Relaxed structures: VCu3

In VCu3, every V atom was replaced by Al, Nb or Hf. Each began in the structure of VCu3, and the atoms and the lattice relaxed within its symmetry.

VCu3 (Pm-3m), spin-polarized, relaxed in rVV10 (our DFT code):
{"group": "Pm-3m", "cell": {"a": 3.742}, "sites": [["Cu", "3c", 0, 0.5, 0.5], ["V", "1a", 0, 0, 0]]}

VCu3 (Pm-3m), spin-polarized, relaxed in rSCAN (VASP):
{"group": "Pm-3m", "cell": {"a": 3.696}, "sites": [["Cu", "3c", 0, 0.5, 0.5], ["V", "1a", 0, 0, 0]]}

VCu3 (Pm-3m), spin-polarized, relaxed in optB88-vdW (SIESTA):
{"group": "Pm-3m", "cell": {"a": 3.712}, "sites": [["Cu", "3c", 0, 0.5, 0.5], ["V", "1a", 0, 0, 0]]}

AlCu3 (Pm-3m), relaxed in rVV10 (our DFT code):
{"group": "Pm-3m", "cell": {"a": 3.7}, "sites": [["Al", "1a", 0, 0, 0], ["Cu", "3c", 0, 0.5, 0.5]]}

AlCu3 (Pm-3m), relaxed in rSCAN (VASP):
{"group": "Pm-3m", "cell": {"a": 3.642}, "sites": [["Al", "1a", 0, 0, 0], ["Cu", "3c", 0, 0.5, 0.5]]}

AlCu3 (Pm-3m), relaxed in optB88-vdW (SIESTA):
{"group": "Pm-3m", "cell": {"a": 3.685}, "sites": [["Al", "1a", 0, 0, 0], ["Cu", "3c", 0, 0.5, 0.5]]}

NbCu3 (Pm-3m), unstable to distortion according to a learned potential, relaxed in r2SCAN (our DFT code):
{"group": "Pm-3m", "cell": {"a": 3.791}, "sites": [["Cu", "3c", 0, 0.5, 0.5], ["Nb", "1a", 0, 0, 0]]}

NbCu3 (Pm-3m), unstable to distortion according to a learned potential, relaxed in rVV10 (our DFT code):
{"group": "Pm-3m", "cell": {"a": 3.849}, "sites": [["Cu", "3c", 0, 0.5, 0.5], ["Nb", "1a", 0, 0, 0]]}

NbCu3 (Pm-3m), unstable to distortion according to a learned potential, relaxed in rSCAN (VASP):
{"group": "Pm-3m", "cell": {"a": 3.797}, "sites": [["Cu", "3c", 0, 0.5, 0.5], ["Nb", "1a", 0, 0, 0]]}

NbCu3 (Pm-3m), unstable to distortion according to a learned potential, relaxed in HSE06 (our DFT code):
{"group": "Pm-3m", "cell": {"a": 3.823}, "sites": [["Cu", "3c", 0, 0.5, 0.5], ["Nb", "1a", 0, 0, 0]]}

NbCu3 (Pm-3m), unstable to distortion according to a learned potential, relaxed in optB88-vdW (SIESTA):
{"group": "Pm-3m", "cell": {"a": 3.804}, "sites": [["Cu", "3c", 0, 0.5, 0.5], ["Nb", "1a", 0, 0, 0]]}

HfCu3 (Pm-3m), unstable to distortion according to a learned potential, relaxed in r2SCAN (our DFT code):
{"group": "Pm-3m", "cell": {"a": 3.868}, "sites": [["Cu", "3c", 0, 0.5, 0.5], ["Hf", "1a", 0, 0, 0]]}

HfCu3 (Pm-3m), unstable to distortion according to a learned potential, relaxed in rVV10 (our DFT code):
{"group": "Pm-3m", "cell": {"a": 3.924}, "sites": [["Cu", "3c", 0, 0.5, 0.5], ["Hf", "1a", 0, 0, 0]]}

HfCu3 (Pm-3m), unstable to distortion according to a learned potential, relaxed in rSCAN (VASP):
{"group": "Pm-3m", "cell": {"a": 3.862}, "sites": [["Cu", "3c", 0, 0.5, 0.5], ["Hf", "1a", 0, 0, 0]]}

HfCu3 (Pm-3m), unstable to distortion according to a learned potential, relaxed in HSE06 (our DFT code):
{"group": "Pm-3m", "cell": {"a": 3.92}, "sites": [["Cu", "3c", 0, 0.5, 0.5], ["Hf", "1a", 0, 0, 0]]}

HfCu3 (Pm-3m), unstable to distortion according to a learned potential, relaxed in optB88-vdW (SIESTA):
{"group": "Pm-3m", "cell": {"a": 3.882}, "sites": [["Cu", "3c", 0, 0.5, 0.5], ["Hf", "1a", 0, 0, 0]]}

HfCu3 (Pm-3m), held on the lattice of VCu3, relaxed in r2SCAN (our DFT code):
{"group": "Pm-3m", "cell": {"a": 3.693}, "sites": [["Cu", "3c", 0, 0.5, 0.5], ["Hf", "1a", 0, 0, 0]]}

HfCu3 (Pm-3m), held on the lattice of VCu3, relaxed in PBEsol (VASP):
{"group": "Pm-3m", "cell": {"a": 3.669}, "sites": [["Cu", "3c", 0, 0.5, 0.5], ["Hf", "1a", 0, 0, 0]]}

HfCu3 (Pm-3m), held on the lattice of VCu3, relaxed in rVV10 (our DFT code):
{"group": "Pm-3m", "cell": {"a": 3.742}, "sites": [["Cu", "3c", 0, 0.5, 0.5], ["Hf", "1a", 0, 0, 0]]}

HfCu3 (Pm-3m), held on the lattice of VCu3, relaxed in rSCAN (VASP):
{"group": "Pm-3m", "cell": {"a": 3.696}, "sites": [["Cu", "3c", 0, 0.5, 0.5], ["Hf", "1a", 0, 0, 0]]}

HfCu3 (Pm-3m), held on the lattice of VCu3, relaxed in HSE06 (our DFT code):
{"group": "Pm-3m", "cell": {"a": 3.76}, "sites": [["Cu", "3c", 0, 0.5, 0.5], ["Hf", "1a", 0, 0, 0]]}

HfCu3 (Pm-3m), held on the lattice of VCu3, relaxed in optB88-vdW (SIESTA):
{"group": "Pm-3m", "cell": {"a": 3.712}, "sites": [["Cu", "3c", 0, 0.5, 0.5], ["Hf", "1a", 0, 0, 0]]}
